Relaxed structures: PdAuNiSn2

Films of PdAuNiSn2 with (11-20) faces were cut to different thicknesses. Each has the bulk's composition, and bare surfaces. Indices refer to the conventional cell of the ordered crystal (P3m1). The in-plane lattice was held at the bulk's, and all atoms relaxed.

The (11-20) surface of PdAuNiSn2 (P3m1), 4.4 Å film, relaxed in r2SCAN (VASP):
10
Lattice="5.4993 0 0 0 7.6132 0 0 0 15.1875" pbc="T T F"
Sn 1.719 1.05 6.344
Pd 1.298 3.889 6.312
Sn 3.985 4.028 6.409
Au 5.409 6.311 6.871
Ni 2.712 6.293 6.975
Ni 2.712 2.487 8.213
Au 5.409 2.504 8.316
Sn 3.985 0.221 8.778
Sn 1.719 4.857 8.843
Pd 1.298 0.082 8.875

The (11-20) surface of PdAuNiSn2 (P3m1), 4.4 Å film, relaxed in PBEsol (VASP):
10
Lattice="5.445 0 0 0 7.5777 0 0 0 15.1875" pbc="T T F"
Pd 1.283 3.861 6.322
Sn 1.67 1.063 6.355
Sn 3.957 3.994 6.459
Au 5.379 6.29 6.818
Ni 2.684 6.262 6.94
Ni 2.684 2.473 8.248
Au 5.379 2.501 8.369
Sn 3.957 0.205 8.728
Sn 1.67 4.852 8.832
Pd 1.283 0.072 8.865

The (11-20) surface of PdAuNiSn2 (P3m1), 6.6 Å film, relaxed in r2SCAN (VASP):
15
Lattice="5.4993 0 0 0 7.6132 0 0 0 17.375" pbc="T T F"
Sn 1.866 1.104 6.301
Pd 1.315 3.68 6.435
Sn 4.001 3.966 6.542
Au 5.429 6.294 6.709
Ni 2.716 6.335 6.83
Sn 3.954 0.136 8.687
Pd 1.17 0.221 8.687
Ni 2.627 2.492 8.687
Au 5.27 2.695 8.687
Sn 1.695 4.992 8.687
Ni 2.716 6.335 10.545
Au 5.429 6.294 10.666
Sn 4.001 3.966 10.833
Pd 1.315 3.68 10.94
Sn 1.866 1.104 11.074

The (11-20) surface of PdAuNiSn2 (P3m1), 6.6 Å film, relaxed in PBEsol (VASP):
15
Lattice="5.445 0 0 0 7.5777 0 0 0 17.375" pbc="T T F"
Sn 1.829 1.109 6.309
Pd 1.288 3.68 6.446
Sn 3.964 3.941 6.575
Au 5.381 6.273 6.702
Ni 2.689 6.3 6.817
Sn 3.927 0.123 8.687
Pd 1.185 0.202 8.687
Ni 2.602 2.488 8.687
Au 5.245 2.643 8.687
Sn 1.66 4.983 8.687
Ni 2.689 6.3 10.558
Au 5.381 6.273 10.673
Sn 3.964 3.941 10.8
Pd 1.288 3.68 10.929
Sn 1.829 1.109 11.065

The (11-20) surface of PdAuNiSn2 (P3m1), 8.7 Å film, relaxed in r2SCAN (VASP):
20
Lattice="5.4993 0 0 0 7.6132 0 0 0 19.5624" pbc="T T F"
Sn 1.838 1.071 6.264
Pd 1.283 3.642 6.465
Sn 3.992 3.944 6.498
Au 5.484 6.261 6.641
Ni 2.788 6.347 6.751
Sn 3.98 0.098 8.628
Sn 1.822 5.084 8.648
Pd 1.205 0.11 8.716
Ni 2.601 2.515 8.656
Au 5.253 2.651 8.678
Pd 1.205 3.917 10.846
Sn 1.822 1.277 10.914
Sn 3.98 3.905 10.935
Ni 2.601 6.321 10.906
Au 5.253 6.458 10.884
Ni 2.788 2.54 12.812
Au 5.484 2.454 12.921
Sn 3.992 0.137 13.064
Pd 1.283 7.449 13.097
Sn 1.838 4.877 13.298

The (11-20) surface of PdAuNiSn2 (P3m1), 8.7 Å film, relaxed in PBEsol (VASP):
20
Lattice="5.445 0 0 0 7.5777 0 0 0 19.5624" pbc="T T F"
Sn 1.784 1.071 6.275
Pd 1.261 3.644 6.486
Sn 3.958 3.917 6.545
Au 5.434 6.24 6.641
Ni 2.75 6.309 6.747
Sn 3.949 0.091 8.626
Ni 2.582 2.507 8.644
Pd 1.207 0.106 8.717
Au 5.229 2.621 8.704
Sn 1.794 5.067 8.661
Pd 1.207 3.895 10.846
Sn 1.794 1.279 10.901
Sn 3.949 3.88 10.937
Ni 2.582 6.295 10.918
Au 5.229 6.41 10.859
Ni 2.75 2.52 12.815
Au 5.434 2.451 12.922
Sn 3.958 0.128 13.018
Pd 1.261 7.433 13.076
Sn 1.784 4.86 13.287
